Relaxed structures from a DFT study of interstitial Cl in TeO2 (P41212)

They can include metastable forms and reference structures, such as a clean host or a free molecule. Learned potentials proposed many of the starting structures, and made any amorphous part.

A periodic cell (ClO32Te16, charge -1), relaxed in HSE06:
49
Lattice="-9.6885 0 0 0 -9.6885 0 -4.8443 -4.8443 7.7035" pbc="T T T"
Te -9.489 -4.724 0
O -2.687 -6.075 0.126
Te -4.422 -4.838 0.086
O -7.972 -6.087 0.54
O -2.952 -1.13 0.49
O -8.028 -1.27 0.572
O -3.694 -3.627 1.294
O -4.101 -8.559 1.423
O -8.92 -8.499 1.405
O -9.043 -3.678 1.486
Te -2.699 -6.998 1.849
O -4.279 -6.011 1.934
Te -7.488 -7.119 2.023
Te -7.511 -2.343 2.016
Te -2.461 -2.183 1.971
O -6.291 -10.385 2.565
O -11.146 -5.473 2.556
O -11.107 -10.173 2.672
O -6.639 -5.358 2.771
O -3.814 -11.498 3.234
O -8.713 -11.551 3.339
O -8.827 -6.744 3.29
Te -5.017 -9.87 3.811
Te -9.857 -5.014 3.844
Te -9.819 -9.825 3.989
Te -5.281 -4.853 3.957
Cl -3.805 -7.093 4.202
O -6.508 -8.352 4.341
O -6.472 -3.349 4.339
O -11.391 -3.658 4.404
O -11.134 -8.512 4.728
O -10.32 -11.01 5.366
O -5.482 -10.785 5.383
O -10.26 -5.99 5.382
O -5.904 -5.715 5.487
Te -7.173 -7.467 5.849
Te -11.897 -12.291 5.851
Te -7.093 -12.099 5.892
Te -11.71 -7.431 6.144
O -8.298 -9.101 6.208
O -13.217 -4.223 6.306
O -8.355 -4.032 6.321
O -13.049 -8.998 6.488
O -5.899 -7.967 7.136
O -5.898 -12.791 7.154
O -10.818 -12.893 7.251
O -10.536 -7.981 7.473
Te -14.376 -14.395 7.691
Te -9.44 -14.432 7.663

A periodic cell (ClO32Te16, net moment 1 μB), relaxed in HSE06:
49
Lattice="-9.6885 0 0 0 -9.6885 0 -4.8443 -4.8443 7.7035" pbc="T T T"
Te -9.514 -9.56 0.019
Te -9.485 -4.708 0.013
Te -4.54 -4.738 0.026
O -2.715 -6.072 0.155
O -7.98 -1.233 0.536
O -2.998 -1.173 0.513
O -7.972 -6.059 0.566
O -8.939 -8.47 1.429
O -3.994 -8.482 1.367
O -3.847 -3.655 1.357
O -9.015 -3.631 1.467
Te -2.461 -7.074 1.747
Te -7.463 -7.114 2.027
Te -7.49 -2.312 1.996
Te -2.498 -2.22 1.993
O -4.003 -6.058 2.18
O -11.03 -5.5 2.513
O -6.27 -10.355 2.557
O -11.103 -10.236 2.647
O -6.486 -5.373 2.709
O -8.701 -11.522 3.318
O -3.818 -11.515 3.284
O -8.733 -6.717 3.35
Te -5.026 -9.888 3.854
Te -9.827 -5.013 3.872
Te -9.819 -9.848 3.959
Te -5.298 -4.764 4.013
Cl -3.855 -7.071 4.089
O -6.588 -3.372 4.346
O -6.517 -8.371 4.378
O -11.38 -3.672 4.407
O -11.185 -8.523 4.654
O -10.309 -10.991 5.377
O -5.523 -10.832 5.392
O -10.303 -6.02 5.377
O -5.901 -5.717 5.507
Te -11.897 -12.288 5.844
Te -7.162 -12.094 5.914
Te -7.158 -7.419 5.851
Te -11.764 -7.437 6.048
O -8.374 -9.077 6.224
O -13.253 -4.185 6.312
O -8.386 -4.073 6.287
O -13.083 -9.009 6.441
O -5.975 -12.813 7.186
O -5.923 -7.963 7.15
O -10.824 -12.88 7.257
O -10.592 -7.986 7.417
Te -9.444 -14.407 7.687

A periodic cell (ClO32Te16, charge +1), relaxed in DD-RSH-CAM:
49
Lattice="-9.6885 0 0 0 -9.6885 0 -4.8443 -4.8443 7.7035" pbc="T T T"
Te -9.439 -4.585 0.001
O -3.58 -1.52 0.289
O -3.115 -5.869 0.422
O -7.932 -5.935 0.499
O -7.915 -1.07 0.532
O -3.868 -8.566 1.238
O -8.992 -8.346 1.365
O -4.31 -3.792 1.438
O -8.89 -3.474 1.369
Te -2.987 -2.475 1.763
Te -7.466 -7.042 1.918
Te -2.464 -6.79 1.882
Te -7.358 -2.164 1.917
Cl -2.093 -9.668 2.062
O -6.165 -10.229 2.418
O -6.195 -5.532 2.513
O -11.042 -5.249 2.469
O -10.545 -10.532 2.697
O -3.975 -11.593 3.216
O -8.666 -6.523 3.224
O -3.716 -6.519 3.197
O -8.372 -11.384 3.412
Te -5.038 -9.875 3.84
Te -5.043 -4.987 3.839
Te -9.815 -4.9 3.869
Te -9.461 -9.754 4.098
O -6.516 -8.538 4.417
O -6.569 -3.753 4.392
O -11.295 -3.586 4.44
O -11.143 -8.591 4.475
O -5.602 -10.978 5.207
O -10.385 -6.054 5.189
O -5.457 -6.138 5.242
O -10.081 -10.887 5.402
Te -11.856 -7.458 5.746
Te -7.095 -12.322 5.769
Te -11.861 -12.195 5.812
Te -7.007 -7.363 5.766
O -8.42 -4.225 6.221
O -13.219 -8.942 6.27
O -8.469 -8.923 6.295
O -13.128 -3.99 6.325
O -5.946 -12.835 7.119
O -10.752 -12.65 7.216
O -10.834 -7.976 7.195
O -5.986 -7.93 7.188
Te -9.578 -14.35 7.609
Te -9.614 -9.618 7.569
Te -14.269 -14.294 7.661

A periodic cell (ClO32Te16, net moment 1 μB), relaxed in DD-RSH-CAM:
49
Lattice="-9.6885 0 0 0 -9.6885 0 -4.8443 -4.8443 7.7035" pbc="T T T"
Te -4.275 -9.688 0.024
Te -9.429 -9.43 0.005
Te -9.593 -4.583 0.074
O -3.167 -6.11 0.506
O -3.091 -1.435 0.481
Cl -6.01 -7.552 0.566
O -7.981 -1.102 0.55
O -8.258 -5.869 0.858
O -9.091 -3.409 1.433
O -3.682 -8.725 1.484
O -8.93 -8.413 1.504
O -4.13 -3.666 1.466
Te -2.518 -7.021 1.98
Te -2.567 -2.375 2.03
Te -7.509 -2.196 1.96
Te -7.686 -6.929 2.218
O -6.135 -10.337 2.422
O -11.091 -5.38 2.444
O -11.014 -10.427 2.461
O -6.304 -5.517 2.603
O -3.814 -6.599 3.232
O -3.763 -11.39 3.267
O -8.57 -11.304 3.35
O -8.757 -6.429 3.612
Te -9.935 -9.793 3.817
Te -5.01 -9.819 3.779
Te -5.017 -4.988 3.834
Te -10.157 -4.797 3.977
O -11.791 -3.542 4.053
O -6.556 -8.386 4.303
O -11.527 -8.552 4.388
O -6.441 -3.597 4.392
O -10.435 -10.871 5.213
O -5.589 -10.837 5.203
O -10.771 -6.053 5.156
O -5.481 -6.038 5.271
Te -11.839 -12.326 5.728
Te -6.96 -12.258 5.84
Te -12.031 -7.498 5.828
Te -7.028 -7.349 5.768
O -10.313 -13.325 5.972
O -8.241 -8.947 6.378
O -13.065 -4.166 6.373
O -13.139 -9.114 6.494
O -7.831 -4.313 6.512
O -5.658 -12.605 7.121
O -10.717 -7.916 7.086
O -5.828 -7.842 7.071
Te -9.459 -9.469 7.655

A periodic cell (ClO32Te16, charge -1), relaxed in DD-RSH-CAM:
49
Lattice="-9.6885 0 0 0 -9.6885 0 -4.8443 -4.8443 7.7035" pbc="T T T"
O -2.682 -6.08 0.145
Te -4.373 -4.838 0.091
O -2.965 -1.092 0.534
O -7.983 -6.049 0.58
O -8.055 -1.226 0.605
O -3.651 -3.604 1.245
O -8.935 -8.456 1.379
O -4.104 -8.495 1.386
O -9.042 -3.644 1.454
Te -2.699 -6.97 1.857
Te -7.521 -7.102 2.026
O -4.232 -5.955 1.961
Te -7.546 -2.319 2.006
Te -2.486 -2.162 1.974
O -6.325 -10.406 2.588
O -11.166 -5.471 2.57
O -11.128 -10.185 2.706
O -6.637 -5.406 2.795
O -3.844 -11.48 3.196
O -8.735 -11.537 3.316
O -8.854 -6.718 3.261
Te -5.052 -9.889 3.804
Te -9.89 -5.033 3.845
Te -9.844 -9.85 3.991
Te -5.315 -4.869 3.971
Cl -3.797 -7.1 4.215
O -6.505 -8.382 4.364
O -11.39 -3.685 4.428
O -6.517 -3.397 4.359
O -11.115 -8.54 4.755
O -10.336 -11.036 5.337
O -5.502 -10.823 5.339
O -10.281 -6.017 5.35
O -5.907 -5.749 5.476
Te -11.879 -12.313 5.848
Te -7.085 -12.123 5.887
Te -7.151 -7.5 5.857
Te -11.678 -7.455 6.143
O -8.251 -9.11 6.24
O -13.201 -4.203 6.341
O -8.329 -4.035 6.34
O -13.025 -8.99 6.51
O -5.879 -12.796 7.109
O -5.868 -7.978 7.106
O -10.791 -12.9 7.214
O -10.498 -8.01 7.433
Te -14.359 -14.374 7.697
Te -9.417 -14.4 7.672
Te -14.307 -9.546 7.701

A periodic cell (ClO32Te16, net moment 1 μB), relaxed in DD-RSH-CAM:
49
Lattice="-9.6885 0 0 0 -9.6885 0 -4.8443 -4.8443 7.7035" pbc="T T T"
Te -9.494 -9.531 0.028
Te -9.462 -4.682 0.007
Te -4.509 -4.707 0.008
O -2.708 -6.073 0.173
O -3.008 -1.139 0.544
O -7.977 -6.014 0.6
O -8.01 -1.185 0.586
O -3.978 -8.435 1.331
O -3.808 -3.632 1.311
O -8.946 -8.419 1.402
O -9.019 -3.596 1.435
Te -2.468 -7.047 1.753
Te -7.49 -7.089 2.024
Te -7.527 -2.29 1.998
Te -2.525 -2.198 1.99
O -3.98 -6.027 2.188
O -11.047 -5.511 2.539
O -6.31 -10.386 2.592
O -11.129 -10.25 2.68
O -6.488 -5.406 2.736
O -3.849 -11.504 3.245
O -8.726 -11.513 3.305
O -8.744 -6.69 3.328
Te -5.059 -9.914 3.852
Te -9.849 -5.032 3.872
Te -9.842 -9.868 3.956
Te -5.328 -4.792 4.03
Cl -3.861 -7.098 4.11
O -6.512 -8.397 4.394
O -11.373 -3.701 4.434
O -6.609 -3.415 4.376
O -11.171 -8.545 4.678
O -10.33 -11.009 5.348
O -10.305 -6.049 5.347
O -5.545 -10.869 5.36
O -5.908 -5.755 5.495
Te -11.875 -12.316 5.845
Te -7.137 -7.446 5.847
Te -7.146 -12.12 5.917
Te -11.739 -7.452 6.036
O -8.338 -9.084 6.233
O -13.232 -4.172 6.347
O -8.364 -4.073 6.307
O -13.06 -8.985 6.466
O -5.902 -7.975 7.119
O -10.794 -12.886 7.226
O -5.962 -12.818 7.156
O -10.559 -8.012 7.367
Te -9.418 -14.381 7.692

A periodic cell (ClO32Te16, charge -1), relaxed in HSE06:
49
Lattice="-9.6885 0 0 0 -9.6885 0 -4.8443 -4.8443 7.7035" pbc="T T T"
Te -9.527 -9.513 0.002
Te -4.41 -9.654 0.093
Te -9.573 -4.699 0.123
Cl -5.845 -7.361 0.351
O -3.163 -6.148 0.492
O -3.232 -1.469 0.498
O -8.01 -1.182 0.55
O -8.302 -6.044 0.886
O -4.188 -3.728 1.531
O -9.045 -3.524 1.502
O -3.775 -8.786 1.621
O -9.109 -8.554 1.55
Te -2.513 -7.059 1.997
Te -2.597 -2.422 2.041
Te -7.486 -2.247 1.985
Te -7.668 -7.111 2.284
O -6.166 -10.292 2.45
O -11.065 -5.421 2.363
O -11.023 -10.484 2.476
O -6.335 -5.506 2.621
O -3.805 -11.452 3.311
O -3.802 -6.595 3.276
O -8.565 -11.372 3.397
O -8.808 -6.576 3.656
Te -9.926 -9.81 3.826
Te -4.999 -9.821 3.826
Te -5.044 -4.963 3.84
Te -10.099 -4.854 3.937
O -11.784 -3.569 3.975
O -11.582 -8.604 4.37
O -6.531 -8.417 4.414
O -6.556 -3.614 4.407
O -10.85 -6.104 5.09
O -5.589 -10.878 5.246
O -10.386 -10.872 5.277
O -5.46 -6.021 5.321
Te -11.834 -12.386 5.726
Te -12.081 -7.511 5.816
Te -7.036 -12.251 5.875
Te -7.028 -7.335 5.855
O -10.324 -3.788 5.853
O -8.249 -8.956 6.397
O -13.085 -4.201 6.412
O -13.125 -9.201 6.514
O -7.888 -4.306 6.613
O -10.748 -7.887 7.104
O -5.71 -12.631 7.155
O -5.833 -7.841 7.182
Te -9.504 -9.485 7.662

A periodic cell (ClO32Te16, charge -1), relaxed in r2SCAN:
49
Lattice="-9.6885 0 0 0 -9.6885 0 -4.8443 -4.8443 7.7035" pbc="T T T"
O -2.687 -6.089 0.121
Te -4.439 -4.844 0.089
O -7.95 -6.08 0.543
O -2.938 -1.11 0.496
O -8.028 -1.254 0.584
O -3.679 -3.615 1.27
O -8.951 -8.484 1.409
O -4.122 -8.531 1.424
O -9.053 -3.673 1.483
Te -2.656 -7.02 1.862
O -4.224 -5.986 1.947
Te -7.474 -7.143 2.022
Te -7.503 -2.356 2.021
Te -2.443 -2.194 1.971
O -11.133 -5.456 2.542
O -6.298 -10.376 2.561
O -11.11 -10.155 2.673
O -6.605 -5.378 2.761
O -3.817 -11.517 3.23
O -8.718 -11.565 3.345
O -8.816 -6.744 3.294
Te -5.011 -9.87 3.814
Te -9.835 -4.99 3.843
Te -9.806 -9.809 3.987
Te -5.263 -4.835 3.965
Cl -3.806 -7.085 4.213
O -6.516 -8.356 4.339
O -6.528 -3.379 4.33
O -11.41 -3.664 4.399
O -11.141 -8.508 4.72
O -10.314 -11.01 5.368
O -5.48 -10.809 5.381
O -10.26 -5.991 5.375
O -5.898 -5.716 5.503
Te -11.918 -12.277 5.849
Te -7.13 -12.092 5.89
Te -7.186 -7.453 5.855
Te -11.719 -7.417 6.144
O -8.29 -9.117 6.208
O -13.219 -4.236 6.312
O -8.368 -4.056 6.316
O -13.05 -9.018 6.479
O -5.906 -12.787 7.14
O -5.891 -7.957 7.134
O -10.821 -12.877 7.25
O -10.529 -7.971 7.471
Te -14.396 -14.414 7.698
Te -9.461 -14.441 7.675
Te -14.339 -9.591 7.701

A periodic cell (ClO32Te16, charge -1), relaxed in DD-RSH-CAM:
49
Lattice="-9.6885 0 0 0 -9.6885 0 -4.8443 -4.8443 7.7035" pbc="T T T"
Te -9.552 -9.487 0.059
Te -4.366 -9.611 0.157
Te -9.543 -4.689 0.174
Cl -5.833 -7.349 0.274
O -3.191 -6.065 0.523
O -3.094 -1.329 0.535
O -8.019 -1.126 0.56
O -8.302 -6.028 0.928
O -4.189 -3.61 1.482
O -9.004 -3.487 1.497
O -3.705 -8.658 1.594
O -9.088 -8.521 1.566
Te -7.48 -2.216 1.947
Te -2.513 -6.953 2.006
Te -2.565 -2.376 2.028
Te -7.662 -7.093 2.297
O -11.046 -5.299 2.284
O -10.984 -10.52 2.517
O -6.117 -10.301 2.477
O -6.314 -5.501 2.623
O -3.813 -6.517 3.241
O -3.763 -11.394 3.272
O -8.516 -11.338 3.351
O -8.753 -6.542 3.649
Te -9.93 -9.898 3.897
Te -4.985 -9.849 3.855
Te -5.067 -4.958 3.855
Te -10.193 -4.857 3.948
O -11.814 -3.557 3.946
O -11.581 -8.851 4.53
O -6.508 -8.478 4.456
O -6.54 -3.645 4.48
O -11.043 -6.296 4.707
O -10.309 -11.136 5.216
O -5.531 -10.943 5.243
O -5.474 -6.059 5.282
Te -11.869 -12.442 5.711
Te -12.076 -7.602 5.816
Te -6.972 -7.36 5.849
Te -7.023 -12.237 5.884
O -10.601 -4.084 5.888
O -8.235 -8.934 6.431
O -13.233 -4.142 6.416
O -8.046 -4.203 6.543
O -13.052 -9.213 6.631
O -10.69 -7.813 7.042
O -5.821 -12.644 7.241
O -5.778 -7.858 7.151
Te -9.477 -9.433 7.684

A periodic cell (ClO32Te16, atomic moments summing to 0.9 μB), relaxed in r2SCAN:
49
Lattice="-9.6885 0 0 0 -9.6885 0 -4.8443 -4.8443 7.7035" pbc="T T T"
O -3.117 -6.124 0.4
O -3.561 -1.502 0.393
O -8.006 -1.208 0.38
O -7.849 -5.867 0.45
O -8.71 -8.349 1.095
Cl -1.289 -9.943 1.409
O -8.994 -3.564 1.421
O -4.112 -8.568 1.456
O -4.136 -3.894 1.471
Te -7.34 -7.052 1.85
Te -2.911 -2.445 1.897
Te -7.482 -2.21 1.933
Te -2.612 -7.07 1.963
O -6.418 -10.156 2.481
O -11.075 -5.433 2.506
O -6.276 -5.388 2.547
O -4.246 -11.626 3.129
O -8.676 -6.728 3.147
O -8.713 -11.469 3.289
O -3.853 -6.573 3.277
O -11.517 -10.848 3.698
Te -5.09 -9.802 3.785
Te -9.744 -5.031 3.804
Te -5.032 -4.885 3.847
Te -9.938 -9.866 3.919
O -6.629 -3.58 4.327
O -11.377 -8.383 4.373
O -6.516 -8.368 4.395
O -11.103 -3.608 4.425
O -5.628 -10.822 5.271
O -10.245 -6.094 5.283
O -5.488 -5.929 5.372
O -9.987 -10.819 5.609
Te -11.721 -12.047 5.665
Te -7.127 -12.203 5.789
Te -11.913 -7.318 5.811
Te -7.139 -7.36 5.852
O -13.017 -4.07 5.99
O -13.27 -8.882 6.245
O -8.375 -8.958 6.315
O -8.309 -4.171 6.376
O -5.816 -12.756 7.043
O -10.748 -12.651 7.221
O -10.836 -7.994 7.2
O -6.013 -7.898 7.252
Te -14.146 -14.24 7.385
Te -9.623 -14.333 7.65
Te -9.581 -9.66 7.594
Te -14.329 -9.498 7.67

A periodic cell (ClO32Te16, atomic moments summing to 0.9 μB), relaxed in r2SCAN:
49
Lattice="-9.6885 0 0 0 -9.6885 0 -4.8443 -4.8443 7.7035" pbc="T T T"
Te -4.457 -4.906 0.1
O -2.706 -6.126 0.16
O -7.944 -1.363 0.384
O -8.06 -6.139 0.508
O -2.987 -1.178 0.484
O -3.831 -3.665 1.344
O -8.911 -8.596 1.389
O -4.098 -8.569 1.403
O -9.049 -3.693 1.465
Te -2.672 -7.08 1.854
Te -7.461 -2.388 1.927
Te -7.508 -7.149 1.999
Te -2.482 -2.239 1.969
O -4.247 -6.099 2.07
O -6.27 -10.399 2.496
O -11.132 -5.488 2.5
O -11.093 -10.23 2.619
O -6.652 -5.335 2.663
O -8.697 -11.562 3.23
O -3.814 -11.53 3.268
O -8.842 -6.795 3.298
Te -5.032 -9.889 3.808
Te -9.77 -9.895 3.925
Te -9.904 -5.051 3.85
Te -5.325 -4.82 3.9
O -6.539 -8.388 4.322
O -6.57 -3.368 4.3
Cl -3.73 -7.011 4.376
O -11.432 -3.704 4.361
O -11.155 -8.609 4.69
O -10.267 -11.095 5.313
O -5.522 -10.835 5.372
O -10.417 -6.061 5.397
O -5.986 -5.749 5.405
Te -11.911 -12.297 5.811
Te -7.208 -7.469 5.83
Te -7.157 -12.137 5.882
Te -11.728 -7.546 6.103
O -8.332 -9.151 6.242
O -13.27 -4.221 6.239
O -8.403 -4.119 6.284
O -13.074 -9.036 6.458
O -5.904 -7.951 7.112
O -10.852 -12.917 7.234
O -5.958 -12.842 7.169
O -10.572 -7.996 7.485
Te -14.404 -14.436 7.635
Te -9.486 -14.479 7.668
Te -14.392 -9.595 7.701
